Computed properties of NaTlCdSe2 (C2/m)

NaTlCdSe2 was derived from NaTlCdTe2 (C2/m) by replacing Te by Se.

Method
The geometry is from PBEsol (our DFT code, 420 eV cutoff) under symmetry constraints. Single-point runs followed with the hybrid HSE06 (VASP). Values from the machine-learned potential PET-OMAD-S follow a separate relaxation.

Computing times, on virtual CPUs of a shared AMD EPYC server
Method | k-points | One run
PBEsol (our DFT code) | 6×6×6 | 99 s on 1 CPU
r2SCAN (our DFT code) | 6×6×6 | 78 s on 2 CPUs
TPSSh (VASP) | 3×3×3 | not given
HSE06 (VASP) | 3×3×3 | not given
PET-OMAD-S | n/a | under 1 s on 1 CPU
One run is the wall time to compute the 10-atom cell from scratch, at fixed geometry with those k-points, plus any analysis of its bands, orbitals and charges, which differs between methods.

Spin-orbit coupling is left out of the properties listed below, though the crystal holds Tl.

Structure
data_NaTlCdSe2
_symmetry_space_group_name_H-M 'C2/m'
_symmetry_Int_Tables_number 12
_cell_length_a 16.986
_cell_length_b 4.47
_cell_length_c 8.287
_cell_angle_alpha 90
_cell_angle_beta 118.76
_cell_angle_gamma 90
loop_
_atom_site_label
_atom_site_fract_x
_atom_site_fract_y
_atom_site_fract_z
Na1 0.0834 0 0.2395
Cd1 0.4388 0 0.2758
Se1 0.8846 0 0.0732
Se2 0.3792 0 0.5214
Tl1 0.7549 0 0.242

Properties
Property | Method and value
Band gap (eV) | PBEsol gives 0.89, HSE06 gives 1.63
Formation energy (eV/atom) | PBEsol gives −0.635, PET-OMAD-S gives −0.638
Volume per atom (Å³) | PBEsol gives 27.58, PET-OMAD-S gives 27.46
Bulk modulus (GPa) | PBEsol gives 27, PET-OMAD-S gives 26
Harmonic-mean electron mass (m_e) | PBEsol gives 0.214
Harmonic-mean hole mass (m_e) | PBEsol gives 0.46

In PBEsol the gap is direct; the valence edge is mainly Se p. HLE16 in the program VASP disagrees on the harmonic-mean electron mass, giving 0.354 m_e. r2SCAN in our DFT code disagrees on the formation energy, giving −0.821 eV/atom.

Stability
At 0 K, PBEsol finds no imaginary vibration at the zone centre.